Relaxed structures: HfSe2

Biaxial strain was applied to a sheet of HfSe2 in its plane. Positive strain is tensile. Only the atoms relaxed in the strained cells.

A sheet of HfSe2, -0.8% biaxial strain in its plane, relaxed in PBEsol (VASP):
3
Lattice="3.6779 0 0 -1.839 3.1852 0 0 0 16.1699" pbc="T T F"
Se 0 2.123 6.502
Hf 0 0 8.085
Se 1.839 1.062 9.668

A sheet of HfSe2, +0.8% biaxial strain in its plane, relaxed in PBEsol (VASP):
3
Lattice="3.7372 0 0 -1.8686 3.2365 0 0 0 16.1699" pbc="T T F"
Se 0 2.158 6.528
Hf 0 0 8.085
Se 1.869 1.079 9.641

A sheet of HfSe2, +1.6% biaxial strain in its plane, relaxed in PBEsol (VASP):
3
Lattice="3.7669 0 0 -1.8835 3.2622 0 0 0 16.1699" pbc="T T F"
Se 0 2.175 6.542
Hf 0 0 8.085
Se 1.883 1.087 9.628
